Relaxed structures: Na3AsSe3

Biaxial strain was applied to Na3AsSe3 in the (001) plane. Positive strain is tensile. Indices refer to the conventional cell of the ordered crystal (P213). The atoms and the rest of the lattice relaxed, so that the only stress is the imposed one.

Na3AsSe3 (P213), -2.4% biaxial strain in the (001) plane, relaxed in PBEsol (VASP):
{"group": "P2_12_12_1", "cell": {"a": 8.596, "b": 8.596, "c": 8.989}, "sites": [["As", "4a", 0.0367, 0.0349, 0.0268], ["Na", "4a", 0.0766, 0.9214, 0.4112], ["Na", "4a", 0.1766, 0.6704, 0.8246], ["Na", "4a", 0.1847, 0.3144, 0.6851], ["Se", "4a", 0.0003, 0.2702, 0.3886], ["Se", "4a", 0.1138, 0.9956, 0.7708], ["Se", "4a", 0.2291, 0.6225, 0.5006]]}

Na3AsSe3 (P213), -1.2% biaxial strain in the (001) plane, relaxed in PBEsol (VASP):
{"group": "P2_12_12_1", "cell": {"a": 8.701, "b": 8.701, "c": 8.902}, "sites": [["As", "4a", 0.0341, 0.0334, 0.0289], ["Na", "4a", 0.079, 0.9201, 0.4139], ["Na", "4a", 0.1763, 0.6732, 0.8243], ["Na", "4a", 0.1852, 0.3143, 0.6853], ["Se", "4a", 0.0005, 0.271, 0.3874], ["Se", "4a", 0.1136, 0.9973, 0.771], ["Se", "4a", 0.2287, 0.6186, 0.5005]]}

Na3AsSe3 (P213), +1.2% biaxial strain in the (001) plane, relaxed in PBEsol (VASP):
{"group": "P2_12_12_1", "cell": {"a": 8.723, "b": 8.913, "c": 8.913}, "sites": [["As", "4a", 0.034, 0.0294, 0.0298], ["Na", "4a", 0.0795, 0.9144, 0.4147], ["Na", "4a", 0.1759, 0.6759, 0.8212], ["Na", "4a", 0.1858, 0.3144, 0.6852], ["Se", "4a", 0.0011, 0.2721, 0.3905], ["Se", "4a", 0.115, 0.9991, 0.7721], ["Se", "4a", 0.2279, 0.6145, 0.4987]]}

Na3AsSe3 (P213), +2.4% biaxial strain in the (001) plane, relaxed in PBEsol (VASP):
{"group": "P2_12_12_1", "cell": {"a": 8.642, "b": 9.018, "c": 9.018}, "sites": [["As", "4a", 0.0363, 0.0275, 0.0281], ["Na", "4a", 0.077, 0.9113, 0.4116], ["Na", "4a", 0.176, 0.6761, 0.8183], ["Na", "4a", 0.1863, 0.3142, 0.6852], ["Se", "4a", 0.0015, 0.2729, 0.3949], ["Se", "4a", 0.1158, 0.9992, 0.7727], ["Se", "4a", 0.2272, 0.6152, 0.4966]]}

Na3AsSe3 (P213), +2.4% biaxial strain in the (001) plane, other dimensions held, relaxed in PBEsol (VASP):
{"group": "P2_12_12_1", "cell": {"a": 8.807, "b": 9.018, "c": 9.018}, "sites": [["As", "4a", 0.033, 0.0285, 0.0286], ["Na", "4a", 0.0806, 0.9116, 0.4119], ["Na", "4a", 0.1778, 0.6781, 0.8195], ["Na", "4a", 0.1859, 0.3143, 0.6856], ["Se", "4a", 0, 0.7737, 0.1069], ["Se", "4a", 0.113, 0.0006, 0.7736], ["Se", "4a", 0.2267, 0.6127, 0.4976]]}
